Relaxed structures from a DFT study of Au on Si's site in Si3N4 (P31c)

They can include metastable forms and reference structures, such as a clean host or a free molecule. Learned potentials proposed many of the starting structures, and made any amorphous part.

A periodic cell (AuN48Si35, charge -1, atomic moments summing to 1.6 μB), relaxed in r2SCAN:
84
Lattice="3.8763 -6.7139 5.6197 -7.7525 0 5.6197 -3.8763 -6.7139 -5.6197" pbc="T T T"
N -3.845 -6.765 -3.989
N -2.687 -8.899 -2.605
N -6.349 -6.723 -2.574
N -2.593 -4.608 -2.587
N -5.026 -9.348 -1.284
N -8.786 -6.409 -1.265
N -1.027 -6.376 -1.259
N -1.142 -2.65 -1.265
Si -3.584 -8.373 -1.187
N -3.911 -6.661 -1.226
Si -5.532 -6.114 -1.164
Si -2.567 -5.583 -1.158
N -5.647 -4.387 -1.208
Au -1.393 -10.09 -0.159
Si -6.162 -9.604 0.001
Si -7.966 -7.266 0.005
Si -0.211 -7.184 0.04
Si -5.239 -3.262 0.02
Si -2.305 -2.894 0.009
N -2.757 -8.557 0.233
N -6.329 -6.733 0.233
N -2.679 -4.578 0.233
N -5.581 -9.027 1.548
N -8.766 -7.052 1.549
N -1.05 -6.98 1.549
N -5.028 -4.064 1.545
N -1.686 -2.326 1.539
Si -10.295 -7.879 1.641
Si 0.33 -11.771 1.671
Si -2.58 -7.774 1.668
Si -5.514 -7.289 1.661
N -3.914 -6.662 1.715
Si -3.573 -4.99 1.665
Si -1.619 -0.581 1.655
N -1.159 -11.013 1.756
N -0.033 -4.521 2.438
N -3.89 -11.192 2.504
N -7.732 -4.496 2.493
Si 1.538 -3.879 2.71
Si -4.1 -12.879 2.822
Si -2.322 -10.536 2.85
Si -5.235 -10.164 2.816
Si -7.974 -6.177 2.829
Si -0.216 -6.204 2.826
Si -6.174 -3.829 2.802
Si -9.077 -3.457 2.809
Si -1.347 -3.459 2.808
N -6.522 -11.317 3.044
N -2.66 -8.834 3.033
N 1.343 -6.931 3.019
N -6.537 -2.149 3.025
N -6.335 -6.707 3.056
N -2.641 -4.591 3.051
N 2.18 -4.719 4.018
N -4.996 -9.361 4.343
N -5.534 -4.396 4.313
N -1.023 -6.402 4.364
Si 2.234 -6.327 4.378
Si -6.458 -12.32 4.465
Si -3.551 -8.413 4.456
N -3.871 -6.713 4.482
Si -5.497 -6.125 4.463
Si -2.555 -5.588 4.469
Si -7.413 -1.746 4.46
N -0.005 -8.96 5.312
N -7.571 -8.782 5.289
N -3.85 -2.23 5.28
Si -6.13 -9.621 5.629
Si -0.22 -7.273 5.635
Si -5.188 -3.272 5.578
N -2.625 -8.804 5.849
N 1.435 -6.786 5.834
N -6.476 -2.145 5.83
N -6.521 -11.306 5.859
N -6.313 -6.625 5.884
N -2.658 -4.577 5.853
N -5.477 -9.058 7.133
N -5.023 -4.08 7.091
Si -5.51 -7.326 7.245
N -1.03 -7.019 7.164
Si -2.565 -7.827 7.275
N -3.887 -6.71 7.29
Si -3.576 -5.007 7.274
N -3.857 -6.782 10.082

A periodic cell (AuN48Si35, charge -3), relaxed in r2SCAN:
84
Lattice="3.8763 -6.7139 5.6197 -7.7525 0 5.6197 -3.8763 -6.7139 -5.6197" pbc="T T T"
N -3.855 -6.73 -4.018
N -2.694 -8.836 -2.64
N -6.343 -6.71 -2.591
N -2.559 -4.626 -2.611
N -5.069 -9.295 -1.314
N -8.78 -6.4 -1.273
N -1.02 -6.371 -1.263
N -1.134 -2.663 -1.287
Si -3.567 -8.396 -1.178
N -3.897 -6.653 -1.237
Si -5.513 -6.108 -1.176
Si -2.554 -5.583 -1.18
N -5.669 -4.385 -1.167
Au -2.11 -10.401 -0.142
Si -6.165 -9.589 -0.009
Si -0.216 -7.305 -0.008
Si -7.958 -7.25 -0.01
Si -5.245 -3.252 0.029
Si -2.298 -2.889 -0.01
N -6.315 -6.736 0.222
N -2.674 -4.57 0.217
N -2.926 -8.586 0.316
N -8.76 -7.034 1.528
N -1.049 -6.981 1.529
N -1.668 -2.323 1.519
Si 0.301 -11.718 1.648
N -5.611 -9.021 1.555
Si -10.305 -7.842 1.612
N -5.008 -4.045 1.553
Si -1.61 -0.567 1.635
Si -2.58 -7.774 1.686
Si -5.503 -7.283 1.657
N -3.909 -6.637 1.737
Si -3.556 -4.979 1.657
N -1.104 -10.911 1.817
N -3.857 -11.168 2.529
N -7.72 -4.485 2.475
N 0.032 -4.498 2.521
Si -4.096 -12.848 2.82
Si -5.215 -10.155 2.82
Si -7.98 -6.169 2.825
Si -0.206 -6.196 2.807
Si -6.166 -3.827 2.799
Si 1.623 -3.823 2.821
Si -9.082 -3.454 2.769
Si -1.311 -3.445 2.809
Si -2.277 -10.508 2.865
N -6.453 -11.353 3
N 1.34 -6.933 3.031
N -6.33 -6.68 3.042
N -2.611 -4.585 3.034
N -6.524 -2.146 3.014
N -2.658 -8.81 3.071
N 2.535 -4.731 3.891
N -5.009 -9.357 4.349
N -5.537 -4.387 4.316
N -1.03 -6.406 4.351
Si 2.284 -6.289 4.35
Si -7.407 -1.759 4.448
Si -6.475 -12.306 4.456
Si -3.576 -8.413 4.473
N -3.879 -6.702 4.49
Si -5.513 -6.122 4.474
Si -2.556 -5.582 4.46
N -7.667 -8.851 5.183
N -0.005 -8.956 5.311
N -3.853 -2.213 5.259
Si -6.265 -9.598 5.58
Si -0.212 -7.263 5.617
Si -5.186 -3.255 5.58
N -6.533 -11.309 5.842
N 1.448 -6.796 5.799
N -2.669 -4.565 5.836
N -6.475 -2.135 5.816
N -2.626 -8.79 5.861
N -6.334 -6.627 5.883
N -5.515 -9.056 7.106
N -5.013 -4.031 7.084
Si -5.529 -7.329 7.236
N -1.02 -7.001 7.153
Si -2.564 -7.804 7.276
N -3.897 -6.7 7.288
Si -3.593 -4.984 7.285
N -3.829 -6.816 10.074

A periodic cell (AuN48Si35, charge -3), relaxed in r2SCAN:
84
Lattice="3.8763 -6.7139 5.6197 -7.7525 0 5.6197 -3.8763 -6.7139 -5.6197" pbc="T T T"
N -3.866 -6.721 -4.004
N -2.715 -8.86 -2.639
N -6.322 -6.691 -2.597
N -2.481 -4.682 -2.608
N -5.033 -9.334 -1.304
N -8.765 -6.409 -1.278
N -0.997 -6.395 -1.252
N -1.131 -2.647 -1.28
Si -3.55 -8.393 -1.163
N -3.887 -6.66 -1.218
Si -5.509 -6.112 -1.161
Si -2.524 -5.6 -1.165
N -5.743 -4.403 -1.102
Si -6.149 -9.593 -0.005
Si -7.952 -7.255 -0.002
Si -0.198 -7.342 -0.01
Si -2.306 -2.884 -0.013
Si -5.26 -3.26 0.053
Au -1.66 -10.657 0.159
N -2.783 -8.675 0.242
N -6.308 -6.757 0.228
N -2.667 -4.574 0.219
N -8.751 -7.042 1.538
N -1.036 -7.025 1.522
N -1.688 -2.323 1.528
N -5.589 -9.024 1.554
Si -10.306 -7.829 1.63
Si -2.569 -7.828 1.626
N -4.996 -4.046 1.571
Si -1.618 -0.579 1.628
Si 0.331 -11.709 1.659
Si -5.493 -7.286 1.665
N -3.89 -6.666 1.703
Si -3.55 -4.998 1.654
N -0.916 -10.707 2.085
N -0.021 -4.508 2.42
N -3.849 -11.173 2.526
N -7.695 -4.479 2.479
Si 1.553 -3.822 2.687
Si -4.081 -12.853 2.812
Si -5.205 -10.147 2.828
Si -7.975 -6.16 2.833
Si -0.208 -6.21 2.785
Si -6.155 -3.814 2.81
Si -9.06 -3.457 2.782
Si -1.332 -3.453 2.798
Si -2.291 -10.483 2.935
N -6.468 -11.328 3.02
N 1.356 -6.899 3.034
N -6.318 -6.676 3.044
N -2.629 -4.585 3.043
N -6.521 -2.128 3.028
N -2.689 -8.798 3.064
N 2.302 -4.626 3.894
N -1.019 -6.395 4.345
N -5.539 -4.38 4.321
N -4.978 -9.361 4.357
Si 2.261 -6.198 4.384
Si -7.423 -1.711 4.448
Si -6.437 -12.294 4.473
Si -3.569 -8.393 4.473
N -3.878 -6.689 4.493
Si -5.513 -6.117 4.482
Si -2.551 -5.581 4.461
N -7.604 -8.869 5.156
N -0.024 -8.978 5.301
N -3.839 -2.217 5.255
Si -6.209 -9.601 5.596
Si -0.219 -7.284 5.605
Si -5.187 -3.238 5.561
N 1.439 -6.854 5.787
N -2.648 -4.566 5.845
N -6.474 -2.107 5.815
N -6.437 -11.316 5.875
N -2.622 -8.774 5.867
N -6.322 -6.633 5.89
N -5.489 -9.049 7.125
N -5.012 -4.038 7.054
N -1.012 -7.003 7.151
Si -2.56 -7.794 7.283
Si -5.519 -7.32 7.253
N -3.886 -6.687 7.292
Si -3.579 -4.979 7.281
N -3.843 -6.752 10.07

A periodic cell (AuN96Si71, charge -1, atomic moments summing to 1.6 μB), relaxed in r2SCAN:
168
Lattice="0 13.4278 0 11.6288 6.7139 0 -3.8763 6.7139 -11.2395" pbc="T T T"
Au 6.268 16.502 -11.232
Si 2.527 23.592 -11.236
N 5.308 13.408 -11.056
N -2.674 8.834 -11.003
N 1.253 11.326 -11.017
N -2.463 13.433 -11.006
N 1.21 15.56 -11.028
N -2.617 18.01 -11.028
N 5.005 18.181 -11.007
N 1.423 20.118 -11.022
N 5.073 22.281 -11.025
N 2.729 9.36 -9.703
N -1.662 11.1 -9.709
N 2.857 13.14 -9.712
N -1.152 16.047 -9.725
N 2.175 17.828 -9.706
N -1.019 19.829 -9.707
N 6.724 19.836 -9.699
N 6.068 24.549 -9.72
Si 1.325 12.317 -9.596
Si -1.631 12.837 -9.605
Si 6.131 12.864 -9.616
N 0.001 13.43 -9.593
N 7.764 13.428 -9.605
Si 0.32 15.13 -9.601
Si -2.555 19.02 -9.614
Si 5.183 19.037 -9.576
Si 2.248 19.564 -9.594
N 3.862 20.172 -9.558
Si 4.187 21.856 -9.592
Si 8.098 15.135 -9.529
N 6.777 16.146 -9.286
N 0.035 8.949 -8.75
N 7.746 22.378 -8.759
N 3.9 15.685 -8.719
Si -2.312 16.317 -8.467
Si -0.222 7.266 -8.424
Si 1.59 9.614 -8.429
Si -1.314 9.979 -8.434
Si 3.669 13.995 -8.43
Si 2.536 16.709 -8.428
Si 7.531 20.689 -8.439
Si 6.401 23.421 -8.441
Si 5.459 16.357 -8.306
N -2.515 8.764 -8.195
N 1.215 11.3 -8.21
N -2.457 13.443 -8.224
N 5.306 13.451 -8.217
N 1.257 15.541 -8.218
N -2.675 18.003 -8.233
N 5.061 18.041 -8.172
N 1.42 20.157 -8.206
N 5.122 22.269 -8.21
N -1.01 7.004 -6.882
N 2.187 9.032 -6.896
N -1.154 10.805 -6.905
N 6.589 10.812 -6.907
N 2.85 13.732 -6.903
N -1.688 15.74 -6.95
N 2.71 17.526 -6.889
N 6.723 20.451 -6.905
Si 2.24 7.298 -6.786
Si 0.312 11.731 -6.789
Si 8.058 11.736 -6.813
N -0.002 13.432 -6.787
N 7.749 13.436 -6.798
Si -1.634 14.007 -6.807
Si 6.113 14.008 -6.775
Si 9.093 14.529 -6.769
Si 1.321 14.551 -6.79
N 5.965 15.728 -6.762
Si 4.171 18.456 -6.764
N 3.87 20.157 -6.763
Si 5.193 21.269 -6.79
N 0.017 17.91 -5.971
N 3.868 11.187 -5.938
N 7.74 17.886 -5.922
Si -1.341 16.887 -5.705
Si -0.205 6.156 -5.616
Si 2.521 10.156 -5.621
Si 5.443 10.541 -5.628
Si 3.647 12.873 -5.621
Si 6.377 16.871 -5.563
Si 1.572 17.24 -5.617
Si 9.32 17.228 -5.64
Si 7.516 19.579 -5.633
N 1.428 6.697 -5.393
N 5.081 8.852 -5.406
N 1.244 11.317 -5.405
N 9.009 11.328 -5.447
N 5.294 13.376 -5.402
N 8.952 15.548 -5.397
N 1.216 15.554 -5.4
N 5.095 18.027 -5.379
N 9.166 20.101 -5.43
N -1.174 16.051 -4.217
N -1.024 6.39 -4.088
N 2.712 9.326 -4.098
N 6.053 11.109 -4.094
N 2.835 13.121 -4.09
N 2.173 17.822 -4.081
N 9.972 17.784 -4.127
N 6.693 19.826 -4.113
Si 2.238 6.129 -3.968
N 3.863 6.712 -3.965
Si 4.184 8.411 -3.986
Si 1.302 12.306 -3.978
Si 9.064 12.298 -4.003
Si 6.115 12.84 -3.975
N -0.028 13.422 -3.976
N 7.746 13.423 -3.99
Si 0.28 15.133 -3.985
Si 8.061 15.123 -3.969
N 6.599 16.056 -4.043
Si 5.175 19.018 -3.969
Si 9.981 19.511 -4.017
N 7.702 8.908 -3.235
N 0.003 8.931 -3.131
N 3.873 15.664 -3.126
Si 9.276 9.575 -2.976
Si -0.225 7.246 -2.801
Si 7.519 7.225 -2.841
Si 1.571 9.587 -2.821
Si 6.393 9.963 -2.836
Si 3.642 13.979 -2.811
Si 5.439 16.322 -2.79
Si 2.514 16.69 -2.805
Si 10.284 16.681 -2.826
N 8.919 11.257 -2.652
N 1.422 6.731 -2.585
N 5.1 8.823 -2.595
N 1.209 11.273 -2.607
N 5.287 13.451 -2.593
N 1.236 15.527 -2.601
N 9.001 15.535 -2.594
N 5.083 18.01 -2.582
N 9.09 19.955 -2.633
N 9.97 8.787 -1.692
N 2.742 4.06 -1.268
N 6.721 7.024 -1.293
Si 9.984 7.168 -1.289
N 2.193 9.023 -1.289
N 6.594 10.78 -1.304
N 2.839 13.735 -1.276
N 10.593 13.748 -1.275
N 6.044 15.746 -1.26
N 10.476 17.496 -1.288
Si 4.186 5.007 -1.16
N 3.869 6.709 -1.159
Si 2.239 7.288 -1.159
Si 5.186 7.832 -1.175
Si 0.327 11.689 -1.173
Si 8.061 11.723 -1.201
N 0.005 13.371 -1.179
N 7.735 13.441 -1.21
Si 6.115 14.01 -1.17
Si 1.287 14.538 -1.166
Si 9.061 14.545 -1.167
N 0.108 4.555 -0.433
N 3.889 11.19 -0.326
N 7.754 17.909 -0.319
Si 1.569 3.814 0.001
Si 7.532 6.172 -0.012
Si 2.544 10.15 -0.017
Si 5.462 10.533 -0.01
Si 3.657 12.876 -0.004
Si 11.386 12.864 -0.001
Si 9.325 17.25 -0.009

A periodic cell (AuN96Si71, charge +1), relaxed in r2SCAN:
168
Lattice="0 13.4278 0 11.6288 6.7139 0 -3.8763 6.7139 -11.2395" pbc="T T T"
Si 3.64 12.859 -11.232
Si -0.216 19.607 -11.238
Si 7.556 19.831 -11.204
Si 2.525 23.572 -11.237
Si 5.446 23.965 -11.237
N -2.872 8.969 -11.086
N 5.184 18.153 -11.068
N 1.254 11.316 -11.019
N 5.294 13.336 -11.008
N -2.415 13.564 -10.968
N 1.214 15.576 -11.022
N -2.616 18.018 -11.025
N 1.429 20.129 -11.019
N 5.075 22.279 -11.023
N 2.717 9.33 -9.702
N -1.664 11.146 -9.699
N 2.847 13.119 -9.7
N -1.145 16.065 -9.71
N 2.195 17.832 -9.709
N -1.031 19.853 -9.713
N 6.75 19.88 -9.679
N 6.07 24.521 -9.702
Si 1.321 12.306 -9.591
Si 6.119 12.824 -9.578
Si -1.61 12.9 -9.576
N 0.02 13.442 -9.585
N 7.768 13.385 -9.601
Si 0.323 15.146 -9.596
Si -2.54 18.997 -9.598
Si 5.23 19.033 -9.592
Si 2.256 19.565 -9.597
N 3.892 20.137 -9.595
Si 4.192 21.844 -9.595
Si 8.043 15.072 -9.536
N 6.52 15.816 -9.537
N 0.003 8.955 -8.754
N 3.836 15.655 -8.719
N 7.767 22.389 -8.728
Si -0.214 7.265 -8.43
Si 1.577 9.606 -8.428
Si -1.332 9.997 -8.422
Si 3.647 13.962 -8.414
Si -2.287 16.323 -8.43
Si 5.383 16.298 -8.385
Si 2.501 16.707 -8.424
Si 7.547 20.715 -8.39
Si 6.405 23.409 -8.422
N -2.603 8.819 -8.226
N 1.202 11.291 -8.21
N 5.282 13.413 -8.193
N -2.446 13.455 -8.192
N 1.225 15.556 -8.197
N -2.65 18.006 -8.205
N 5.092 18.002 -8.219
N 1.428 20.166 -8.212
N 5.127 22.251 -8.211
N -1.02 7.025 -6.896
N 2.184 9.03 -6.896
N -1.16 10.809 -6.896
N 6.598 10.809 -6.895
N 2.836 13.727 -6.886
N -1.678 15.749 -6.899
N 6.027 15.732 -6.865
N 2.714 17.535 -6.901
N 6.726 20.45 -6.883
Si 2.247 7.296 -6.783
Si 0.315 11.73 -6.782
Si 8.067 11.73 -6.792
N 0.001 13.43 -6.775
N 7.751 13.434 -6.797
Si -1.622 14.018 -6.776
Si 6.112 13.993 -6.781
Si 9.077 14.544 -6.782
Si 1.314 14.556 -6.782
Si 4.189 18.448 -6.794
N 3.878 20.147 -6.785
Si 5.194 21.268 -6.782
N 3.875 11.191 -5.932
N 0.005 17.913 -5.928
N 7.747 17.898 -5.933
Si -0.218 6.17 -5.615
Si 2.526 10.157 -5.622
Si 5.448 10.541 -5.621
Si 3.65 12.875 -5.612
Si -1.347 16.88 -5.631
Si 6.395 16.868 -5.609
Si 9.321 17.248 -5.624
Si 1.575 17.259 -5.622
Si 7.531 19.586 -5.617
N 1.423 6.7 -5.394
N 5.083 8.854 -5.401
N 1.246 11.316 -5.4
N 9.004 11.324 -5.413
N 5.293 13.404 -5.393
N 1.209 15.572 -5.398
N 8.954 15.563 -5.41
N 5.115 18.025 -5.408
N 9.173 20.121 -5.405
N -1.174 2.612 -4.112
N -1.025 6.416 -4.08
N 2.72 9.335 -4.094
N 6.056 11.115 -4.086
N 2.841 13.127 -4.078
N 6.59 16.045 -4.084
N 2.187 17.834 -4.085
N 9.953 17.819 -4.102
N 6.711 19.825 -4.097
Si 2.246 6.141 -3.972
N 3.873 6.716 -3.972
Si 4.189 8.417 -3.978
Si 1.311 12.311 -3.979
Si 9.073 12.305 -3.986
Si 6.115 12.846 -3.972
N -0.01 13.43 -3.969
N 7.75 13.424 -3.977
Si 0.296 15.132 -3.991
Si 8.061 15.127 -3.986
Si 5.185 19.018 -3.989
Si 9.996 19.547 -4
N 7.706 8.923 -3.208
N 0.012 8.966 -3.14
N 3.876 15.664 -3.136
Si 9.263 9.568 -2.878
Si 7.511 7.244 -2.82
Si -0.21 7.287 -2.819
Si 1.582 9.619 -2.823
Si 6.39 9.979 -2.822
Si 3.65 13.984 -2.808
Si 5.45 16.317 -2.811
Si 2.533 16.697 -2.831
Si 10.282 16.703 -2.818
N 1.429 6.741 -2.574
N 5.109 8.831 -2.585
N 1.213 11.301 -2.594
N 8.966 11.263 -2.619
N 5.286 13.445 -2.585
N 1.221 15.567 -2.599
N 8.991 15.559 -2.608
N 5.105 18.007 -2.603
N 9.133 20.068 -2.611
N 9.725 8.822 -1.382
N 2.783 4.068 -1.288
N 6.726 7.018 -1.275
N 2.213 9.051 -1.298
N 6.614 10.793 -1.284
N 2.83 13.784 -1.254
N 10.608 13.824 -1.28
N 6.056 15.738 -1.278
N 10.471 17.518 -1.279
Si 4.237 5.025 -1.18
N 3.89 6.715 -1.163
Si 9.954 7.159 -1.182
Si 2.278 7.329 -1.173
Si 5.202 7.844 -1.162
Si 0.324 11.706 -1.165
Si 8.084 11.725 -1.202
N -0.009 13.407 -1.161
N 7.752 13.429 -1.19
Si 6.121 14.005 -1.171
Si 1.273 14.552 -1.206
Si 9.046 14.577 -1.182
N 0.234 4.785 -0.397
N 3.889 11.209 -0.321
N 7.746 17.891 -0.314
Au 10.598 10.112 -0.112
Si 1.691 3.901 -0.003
Si 2.548 10.162 -0.009
Si 5.462 10.548 -0.006

A periodic cell (AuN96Si71, charge +3, atomic moments summing to 1.4 μB), relaxed in r2SCAN:
168
Lattice="0 13.4278 0 11.6288 6.7139 0 -3.8763 6.7139 -11.2395" pbc="T T T"
Si -2.123 10.437 -11.195
Si 3.584 12.897 -11.22
Au 5.248 15.853 -11.211
Si -1.298 16.835 -11.227
Si 1.574 17.254 -11.226
Si 7.508 19.771 -11.214
Si 2.525 23.582 -11.235
Si 5.415 23.972 -11.186
N 5.289 13.497 -11.069
N 5.073 17.955 -11.069
N -2.677 8.839 -11.032
N 1.265 11.331 -11.022
N -2.458 13.422 -11.033
N 1.208 15.562 -11.021
N -2.603 17.964 -10.994
N 1.437 20.119 -11.022
N 5.122 22.29 -11.03
N 2.739 9.33 -9.717
N -1.698 11.114 -9.698
N 2.843 13.149 -9.689
N -1.149 16.022 -9.702
N 2.194 17.821 -9.701
N -1.022 19.833 -9.717
N 6.73 19.786 -9.71
N 6.059 24.571 -9.704
Si 1.315 12.308 -9.586
Si -1.628 12.859 -9.602
Si 6.143 12.874 -9.55
N -0.001 13.422 -9.6
N 7.771 13.411 -9.626
Si 0.327 15.122 -9.587
Si 8.061 15.123 -9.595
Si 5.191 18.922 -9.636
Si -2.538 19.006 -9.589
Si 2.265 19.557 -9.599
N 3.909 20.116 -9.618
Si 4.204 21.82 -9.598
N 6.617 15.997 -9.522
N 0.008 8.955 -8.766
N 7.744 22.374 -8.767
N 3.886 15.668 -8.715
Si -0.211 7.264 -8.443
Si 1.584 9.6 -8.44
Si -1.339 9.975 -8.413
Si 3.648 13.985 -8.393
Si -2.308 16.31 -8.447
Si 2.524 16.708 -8.417
Si 7.52 20.687 -8.424
Si 6.403 23.417 -8.425
Si 5.456 16.32 -8.332
N -2.616 8.821 -8.221
N 1.213 11.288 -8.218
N -2.462 13.45 -8.232
N 5.294 13.456 -8.198
N 1.256 15.537 -8.207
N -2.668 17.995 -8.214
N 5.087 18.001 -8.194
N 1.433 20.168 -8.223
N 5.128 22.257 -8.223
N -1.021 7.025 -6.909
N 2.189 9.03 -6.909
N -1.159 10.815 -6.906
N 6.596 10.807 -6.898
N 2.843 13.733 -6.878
N -1.685 15.746 -6.916
N 2.72 17.526 -6.889
N 6.713 20.448 -6.907
Si 2.248 7.299 -6.796
Si 0.318 11.727 -6.796
Si 8.064 11.724 -6.796
N -0.003 13.429 -6.79
N 7.758 13.426 -6.793
Si -1.627 14.015 -6.822
Si 6.128 14.007 -6.763
Si 9.075 14.549 -6.793
Si 1.315 14.551 -6.782
N 6.041 15.734 -6.817
Si 4.188 18.454 -6.785
N 3.873 20.15 -6.79
Si 5.186 21.268 -6.795
N 3.873 11.189 -5.932
N 0.013 17.923 -5.927
N 7.745 17.909 -5.937
Si -1.325 16.888 -5.674
Si 9.313 17.25 -5.653
Si -0.208 6.187 -5.633
Si 2.522 10.152 -5.635
Si 5.443 10.539 -5.626
Si 3.658 12.873 -5.614
Si 6.393 16.884 -5.589
Si 1.581 17.259 -5.616
Si 7.515 19.593 -5.638
N 1.427 6.704 -5.405
N 5.091 8.851 -5.406
N 1.242 11.31 -5.408
N 9.004 11.31 -5.403
N 5.3 13.394 -5.396
N 1.195 15.573 -5.402
N 8.964 15.57 -5.408
N 5.115 18.039 -5.397
N 9.154 20.152 -5.444
N -1.168 2.605 -4.11
N -1.025 6.452 -4.099
N 2.707 9.314 -4.11
N 6.068 11.117 -4.094
N 2.85 13.128 -4.087
N 6.602 16.076 -4.065
N 2.178 17.831 -4.073
N 9.945 17.851 -4.13
Si 10.006 19.578 -4.084
N 6.714 19.844 -4.099
Si 2.242 6.141 -3.985
N 3.87 6.712 -3.97
Si 4.181 8.407 -4
Si 1.332 12.306 -4
Si 9.068 12.374 -4.025
Si 6.123 12.857 -3.975
N 0 13.422 -3.982
N 7.748 13.467 -3.985
Si 0.323 15.117 -3.985
Si 8.064 15.166 -3.982
Si 5.182 19.022 -3.982
N 7.703 8.935 -3.101
Si 9.165 9.728 -3.12
N 3.888 15.659 -3.124
N -0.014 9.015 -3.022
Si 7.508 7.229 -2.812
Si -0.225 7.302 -2.821
Si 1.61 9.596 -2.815
Si 6.325 10.012 -2.798
Si 3.665 13.971 -2.811
Si 5.454 16.324 -2.803
Si 2.543 16.685 -2.83
Si 10.255 16.768 -2.844
N 8.879 11.324 -2.666
N 9.165 20.131 -2.661
N 1.409 6.755 -2.601
N 5.09 8.828 -2.597
N 1.273 11.282 -2.609
N 5.305 13.448 -2.587
N 1.247 15.528 -2.599
N 8.994 15.608 -2.585
N 5.099 18.012 -2.593
N -0.359 4.09 -1.505
N 2.761 4.064 -1.279
N 6.709 7.028 -1.281
N 2.219 9.024 -1.282
N 6.571 10.812 -1.285
N 2.85 13.726 -1.277
N 10.58 13.755 -1.296
N 6.074 15.75 -1.273
N 10.376 17.852 -1.299
Si 10.027 19.768 -1.274
Si 4.221 5.019 -1.176
N 3.872 6.706 -1.165
Si 2.256 7.298 -1.188
Si 5.167 7.849 -1.172
Si 0.5 11.71 -1.167
Si 8.048 11.726 -1.178
N 0.055 13.366 -1.185
N 7.759 13.439 -1.183
Si 6.124 14.013 -1.166
Si 1.323 14.543 -1.179
Si 9.045 14.576 -1.191
N 0.143 4.576 -0.535
N 3.887 11.19 -0.311
N 7.757 17.938 -0.304
Si 3.675 12.878 0.001
